Relaxed structures: TiTaNbAl9

In TiTaNbAl9, every Ti atom was replaced by Mo, Hf or W. Each began in the structure of TiTaNbAl9, and the atoms and the lattice relaxed within its symmetry.

TiTaNbAl9 (Fmm2), relaxed in PBEsol (our DFT code):
{"group": "Fmm2", "cell": {"a": 5.405, "b": 8.553, "c": 16.207}, "sites": [["Al", "4a", 0, 0, 0.1649], ["Al", "4a", 0, 0, 0.5003], ["Al", "4a", 0, 0, 0.8348], ["Al", "8b", 0.25, 0.25, 0.083], ["Al", "8b", 0.25, 0.25, 0.2501], ["Al", "8b", 0.25, 0.25, 0.4169], ["Nb", "4a", 0, 0, 0.6672], ["Ta", "4a", 0, 0, 0.3328], ["Ti", "4a", 0, 0, 0]]}

TiTaNbAl9 (Fmm2), relaxed in GAM (VASP):
{"group": "Fmm2", "cell": {"a": 5.39, "b": 8.493, "c": 16.164}, "sites": [["Al", "4a", 0, 0, 0.1647], ["Al", "4a", 0, 0, 0.5003], ["Al", "4a", 0, 0, 0.835], ["Al", "8b", 0.25, 0.25, 0.083], ["Al", "8b", 0.25, 0.25, 0.2501], ["Al", "8b", 0.25, 0.25, 0.4169], ["Nb", "4a", 0, 0, 0.6673], ["Ta", "4a", 0, 0, 0.3328], ["Ti", "4a", 0, 0, 0.9999]]}

TiTaNbAl9 (Fmm2), relaxed in LDA (VASP):
{"group": "Fmm2", "cell": {"a": 5.368, "b": 8.508, "c": 16.096}, "sites": [["Al", "4a", 0, 0, 0.1647], ["Al", "4a", 0, 0, 0.5002], ["Al", "4a", 0, 0, 0.8351], ["Al", "8b", 0.25, 0.25, 0.0829], ["Al", "8b", 0.25, 0.25, 0.2501], ["Al", "8b", 0.25, 0.25, 0.417], ["Nb", "4a", 0, 0, 0.6672], ["Ta", "4a", 0, 0, 0.3328], ["Ti", "4a", 0, 0, 0]]}

TiTaNbAl9 (Fmm2), relaxed in r2SCAN+SOC (our DFT code):
{"group": "Fmm2", "cell": {"a": 5.416, "b": 8.559, "c": 16.243}, "sites": [["Al", "4a", 0, 0, 0.165], ["Al", "4a", 0, 0, 0.5002], ["Al", "4a", 0, 0, 0.8348], ["Al", "8b", 0.25, 0.25, 0.083], ["Al", "8b", 0.25, 0.25, 0.2501], ["Al", "8b", 0.25, 0.25, 0.4168], ["Nb", "4a", 0, 0, 0.6672], ["Ta", "4a", 0, 0, 0.3329], ["Ti", "4a", 0, 0, 0]]}

TiTaNbAl9 (Fmm2), relaxed in HSE06 (our DFT code):
{"group": "Fmm2", "cell": {"a": 5.411, "b": 8.583, "c": 16.223}, "sites": [["Al", "4a", 0, 0, 0.1648], ["Al", "4a", 0, 0, 0.5004], ["Al", "4a", 0, 0, 0.8348], ["Al", "8b", 0.25, 0.25, 0.0831], ["Al", "8b", 0.25, 0.25, 0.25], ["Al", "8b", 0.25, 0.25, 0.4169], ["Nb", "4a", 0, 0, 0.6672], ["Ta", "4a", 0, 0, 0.3329], ["Ti", "4a", 0, 0, 0]]}

MoTaNbAl9 (Fmm2), relaxed in GAM (VASP):
{"group": "Fmm2", "cell": {"a": 5.379, "b": 8.412, "c": 16.14}, "sites": [["Al", "4a", 0, 0, 0.1656], ["Al", "4a", 0, 0, 0.5001], ["Al", "4a", 0, 0, 0.8344], ["Al", "8b", 0.25, 0.25, 0.0829], ["Al", "8b", 0.25, 0.25, 0.2501], ["Al", "8b", 0.25, 0.25, 0.417], ["Mo", "4a", 0, 0, 0.0005], ["Nb", "4a", 0, 0, 0.666], ["Ta", "4a", 0, 0, 0.3336]]}

MoTaNbAl9 (Fmm2), relaxed in r2SCAN+SOC (our DFT code):
{"group": "Fmm2", "cell": {"a": 5.4, "b": 8.454, "c": 16.205}, "sites": [["Al", "4a", 0, 0, 0.1657], ["Al", "4a", 0, 0, 0.4999], ["Al", "4a", 0, 0, 0.8344], ["Al", "8b", 0.25, 0.25, 0.0829], ["Al", "8b", 0.25, 0.25, 0.2501], ["Al", "8b", 0.25, 0.25, 0.417], ["Mo", "4a", 0, 0, 0.0006], ["Nb", "4a", 0, 0, 0.6655], ["Ta", "4a", 0, 0, 0.3339]]}

HfTaNbAl9 (Fmm2), relaxed in PBEsol (our DFT code):
{"group": "Fmm2", "cell": {"a": 5.45, "b": 8.633, "c": 16.348}, "sites": [["Al", "4a", 0, 0, 0.1678], ["Al", "4a", 0, 0, 0.5003], ["Al", "4a", 0, 0, 0.8319], ["Al", "8b", 0.25, 0.25, 0.0843], ["Al", "8b", 0.25, 0.25, 0.2501], ["Al", "8b", 0.25, 0.25, 0.4156], ["Hf", "4a", 0, 0, 0.9999], ["Nb", "4a", 0, 0, 0.667], ["Ta", "4a", 0, 0, 0.3331]]}

HfTaNbAl9 (Fmm2), relaxed in GAM (VASP):
{"group": "Fmm2", "cell": {"a": 5.44, "b": 8.571, "c": 16.323}, "sites": [["Al", "4a", 0, 0, 0.1678], ["Al", "4a", 0, 0, 0.5003], ["Al", "4a", 0, 0, 0.8319], ["Al", "8b", 0.25, 0.25, 0.0844], ["Al", "8b", 0.25, 0.25, 0.2501], ["Al", "8b", 0.25, 0.25, 0.4155], ["Hf", "4a", 0, 0, 0.9999], ["Nb", "4a", 0, 0, 0.6669], ["Ta", "4a", 0, 0, 0.3332]]}

HfTaNbAl9 (Fmm2), relaxed in r2SCAN+SOC (our DFT code):
{"group": "Fmm2", "cell": {"a": 5.461, "b": 8.64, "c": 16.382}, "sites": [["Al", "4a", 0, 0, 0.1678], ["Al", "4a", 0, 0, 0.5002], ["Al", "4a", 0, 0, 0.8319], ["Al", "8b", 0.25, 0.25, 0.0843], ["Al", "8b", 0.25, 0.25, 0.2501], ["Al", "8b", 0.25, 0.25, 0.4156], ["Hf", "4a", 0, 0, 0.9999], ["Nb", "4a", 0, 0, 0.667], ["Ta", "4a", 0, 0, 0.3331]]}

HfTaNbAl9 (Fmm2), relaxed in HSE06 (our DFT code):
{"group": "Fmm2", "cell": {"a": 5.462, "b": 8.67, "c": 16.382}, "sites": [["Al", "4a", 0, 0, 0.1679], ["Al", "4a", 0, 0, 0.5004], ["Al", "4a", 0, 0, 0.8316], ["Al", "8b", 0.25, 0.25, 0.0844], ["Al", "8b", 0.25, 0.25, 0.2501], ["Al", "8b", 0.25, 0.25, 0.4155], ["Hf", "4a", 0, 0, 0.9999], ["Nb", "4a", 0, 0, 0.667], ["Ta", "4a", 0, 0, 0.3331]]}

WTaNbAl9 (Fmm2), relaxed in GAM (VASP):
{"group": "Fmm2", "cell": {"a": 5.38, "b": 8.394, "c": 16.142}, "sites": [["Al", "4a", 0, 0, 0.1659], ["Al", "4a", 0, 0, 0.5], ["Al", "4a", 0, 0, 0.8341], ["Al", "8b", 0.25, 0.25, 0.0828], ["Al", "8b", 0.25, 0.25, 0.2501], ["Al", "8b", 0.25, 0.25, 0.4171], ["Nb", "4a", 0, 0, 0.6659], ["Ta", "4a", 0, 0, 0.3335], ["W", "4a", 0, 0, 0.0005]]}

WTaNbAl9 (Fmm2), relaxed in LDA (VASP):
{"group": "Fmm2", "cell": {"a": 5.359, "b": 8.394, "c": 16.078}, "sites": [["Al", "4a", 0, 0, 0.1659], ["Al", "4a", 0, 0, 0.4999], ["Al", "4a", 0, 0, 0.8343], ["Al", "8b", 0.25, 0.25, 0.0829], ["Al", "8b", 0.25, 0.25, 0.2501], ["Al", "8b", 0.25, 0.25, 0.417], ["Nb", "4a", 0, 0, 0.6659], ["Ta", "4a", 0, 0, 0.3334], ["W", "4a", 0, 0, 0.0006]]}
